Relaxed structures: NbMoGe4

In NbMoGe4, every Nb atom was replaced by Hf or W. Each began in the structure of NbMoGe4, and the atoms and the lattice relaxed within its symmetry.

NbMoGe4 (C2/m), relaxed in HSE03:
{"group": "C2/m", "cell": {"a": 8.986, "b": 3.329, "c": 6.698, "beta": 111.83}, "sites": [["Ge", "4i", 0.1619, 0.5, 0.3355], ["Ge", "4i", 0.1627, 0.5, 0.826], ["Mo", "2c", 0, 0, 0.5], ["Nb", "2a", 0, 0, 0]]}

HfMoGe4 (C2/m), relaxed in PBEsol:
{"group": "C2/m", "cell": {"a": 9.12, "b": 3.33, "c": 6.844, "beta": 111.59}, "sites": [["Ge", "4i", 0.1616, 0.5, 0.8151], ["Ge", "4i", 0.1635, 0.5, 0.3411], ["Hf", "2a", 0, 0, 0], ["Mo", "2c", 0, 0, 0.5]]}

HfMoGe4 (C2/m), relaxed in r2SCAN+SOC:
{"group": "C2/m", "cell": {"a": 9.14, "b": 3.356, "c": 6.897, "beta": 111.63}, "sites": [["Ge", "4i", 0.1604, 0.5, 0.813], ["Ge", "4i", 0.1638, 0.5, 0.3412], ["Hf", "2a", 0, 0, 0], ["Mo", "2c", 0, 0, 0.5]]}

HfMoGe4 (C2/m), relaxed in HSE06:
{"group": "C2/m", "cell": {"a": 9.133, "b": 3.338, "c": 6.902, "beta": 111.63}, "sites": [["Ge", "4i", 0.1606, 0.5, 0.8113], ["Ge", "4i", 0.1635, 0.5, 0.3425], ["Hf", "2a", 0, 0, 0], ["Mo", "2c", 0, 0, 0.5]]}

HfMoGe4 (C2/m), relaxed in HSE03:
{"group": "C2/m", "cell": {"a": 9.145, "b": 3.343, "c": 6.908, "beta": 111.62}, "sites": [["Ge", "4i", 0.1606, 0.5, 0.8114], ["Ge", "4i", 0.1635, 0.5, 0.3424], ["Hf", "2a", 0, 0, 0], ["Mo", "2c", 0, 0, 0.5]]}

WMoGe4 (C2/m), relaxed in HSE03:
{"group": "C2/m", "cell": {"a": 8.815, "b": 3.312, "c": 6.627, "beta": 112.08}, "sites": [["Ge", "4i", 0.1618, 0.5, 0.3314], ["Ge", "4i", 0.162, 0.5, 0.8304], ["Mo", "2c", 0, 0, 0.5], ["W", "2a", 0, 0, 0]]}

HfMoGe4 (C2/m), held on the lattice of NbMoGe4, relaxed in r2SCAN:
{"group": "C2/m", "cell": {"a": 9.0, "b": 3.344, "c": 6.718, "beta": 111.85}, "sites": [["Ge", "4i", 0.1621, 0.5, 0.8168], ["Ge", "4i", 0.165, 0.5, 0.341], ["Hf", "2a", 0, 0, 0], ["Mo", "2c", 0, 0, 0.5]]}

HfMoGe4 (C2/m), held on the lattice of NbMoGe4, relaxed in PBEsol:
{"group": "C2/m", "cell": {"a": 8.972, "b": 3.321, "c": 6.672, "beta": 111.76}, "sites": [["Ge", "4i", 0.1629, 0.5, 0.8184], ["Ge", "4i", 0.1648, 0.5, 0.3407], ["Hf", "2a", 0, 0, 0], ["Mo", "2c", 0, 0, 0.5]]}

HfMoGe4 (C2/m), held on the lattice of NbMoGe4, relaxed in r2SCAN+SOC:
{"group": "C2/m", "cell": {"a": 8.999, "b": 3.344, "c": 6.719, "beta": 111.85}, "sites": [["Ge", "4i", 0.1621, 0.5, 0.8169], ["Ge", "4i", 0.165, 0.5, 0.341], ["Hf", "2a", 0, 0, 0], ["Mo", "2c", 0, 0, 0.5]]}

HfMoGe4 (C2/m), held on the lattice of NbMoGe4, relaxed in HSE06:
{"group": "C2/m", "cell": {"a": 8.973, "b": 3.325, "c": 6.691, "beta": 111.83}, "sites": [["Ge", "4i", 0.1623, 0.5, 0.8158], ["Ge", "4i", 0.1649, 0.5, 0.3418], ["Hf", "2a", 0, 0, 0], ["Mo", "2c", 0, 0, 0.5]]}

HfMoGe4 (C2/m), held on the lattice of NbMoGe4, relaxed in HSE03:
{"group": "C2/m", "cell": {"a": 8.985, "b": 3.329, "c": 6.698, "beta": 111.82}, "sites": [["Ge", "4i", 0.1623, 0.5, 0.8159], ["Ge", "4i", 0.1648, 0.5, 0.3418], ["Hf", "2a", 0, 0, 0], ["Mo", "2c", 0, 0, 0.5]]}
